Ti2Nb2Ni2C (I-4m2)

The starting structure is Materials Project mp-1217366.

VASP relaxed the atoms and the lattice in PBE, with PBE PAW potentials (C, Ti_pv, Ni_pv, Nb_pv), a 520 eV cutoff, Gaussian smearing of 0.1 eV and 5×5×5 k-points along the computed cell's own vectors. The spins are collinear and spin–orbit coupling is left out, so no moment has an orbital part. An atom's moment is the part within a sphere round it, so the atoms' moments needn't add up to the cell's.

Computing times, on virtual CPUs of a shared server
Method | k-points | Work | Runs | Total CPU time
PBE (VASP) | 5×5×5 | 1 cell of 28 atoms, relaxed | 5 | 16 h
A total includes any relaxation, mostly from another method's geometry, and further runs for band edges, spin states, other properties or references, whose cells and meshes can differ.

The PBE formation energy is against the pure elements, each relaxed by the same method, and has no fitted corrections. In a test on known compounds, such values lay typically 0.05 eV per atom from measured enthalpies, and over 0.18 in one case of ten. It doesn't show whether the crystal is stable against other compounds.

The crystal is tetragonal, I-4m2 (No. 119), with a = 8.209 Å, c = 11.494 Å. These and the sites are of the conventional cell, and the computed one has 28 atoms.

Element | Site | Position | Spin moment in PBE (μB)
C | 8i | 0.2494, 0, 0.3796 | 0.00
Ti | 8i | 0, 0.2468, 0.1294 | 0.00
Ti | 8g | 0.3144, 0.3144, 0 | 0.00
Ni | 8i | 0.1590, 0, 0.0769 | 0.00
Ni | 8i | 0, 0.3347, 0.3378 | 0.00
Nb | 4e | 0, 0, 0.3194 | 0.00
Nb | 8h | 0.3183, 0.1817, 1/4 | 0.00
Nb | 4f | 1/2, 0, 0.0635 | 0.00

Net spin moment of the 28-atom cell: PBE gives 0.00 μB
Formation energy: PBE gives −0.441 eV/atom
Volume: PBE gives 13.83 Å³ per atom

In PBE the state given has no atom with a moment of 0.1 μB or more, and no gap or one of under 0.1 eV. Its spins started with sizes of 1.5 μB on Ni. The crystal was first relaxed from a start with parallel spins, and two other patterns of signs were then tried at that geometry. Both ended with much the same moments as the first. An order that wasn't tried may lie lower. The relaxation kept the symmetry of the atoms and their starting spins. Any distortions of under 0.02 Å were then averaged out.